Relaxed structures: TiV3O8

The amount of P in TiV3O8 was varied, by putting it in place of one O atom (site 3 of 4) in cells of 24 and 12 atoms. In each cell the atoms and the lattice relaxed.

P substituting for O (site 3 of 4) in TiV3O8 (P2/m), 6.25% P, spin-polarized, relaxed in PBE:
24
Lattice="-4.7764 2.9915 -0.0826 4.7764 2.9915 0.0826 -0.1706 -2.9915 -9.3502" pbc="T T T"
O 2.951 0 -8.421
O -1.794 0 -8.155
O 0.899 -1.701 -7.811
O 0.899 1.701 -7.811
P -3.176 0 -7.199
V 0.005 0 -6.838
V -1.363 2.992 -6.798
O -0.956 1.434 -5.927
O 3.821 1.557 -5.844
O 1.721 0 -5.671
Ti -2.347 1.549 -4.407
Ti 2.429 1.443 -4.324
O -1.573 0 -3.703
O -1.52 2.992 -3.585
O -3.907 1.477 -3.411
O 0.869 1.514 -3.328
V 0.028 0 -2.23
V 0.034 2.992 -2.24
O -0.908 1.499 -1.374
O -0.908 4.485 -1.374
O -3.298 2.992 -1.071
O 1.454 2.992 -0.966
V -2.395 1.478 -0.265
V 2.382 1.514 -0.182

P substituting for O (site 3 of 4) in TiV3O8 (P2/m), 12.5% P, spin-polarized, relaxed in PBE:
12
Lattice="0 -2.8568 0 -4.7044 0 -0.5361 -1.0797 0 -10.5275" pbc="T T T"
V -3.34 -1.428 -10.684
O -2.481 0 -9.738
O -4.858 -1.428 -9.47
V -1.256 0 -8.288
O -2.194 -1.428 -7.313
P -4.757 0 -6.509
Ti -2.876 -1.428 -5.488
O -1.454 0 -5.056
O -3.724 -1.428 -3.756
V -4.338 0 -2.558
O -0.802 -1.428 -1.528
O -3.165 0 -1.259
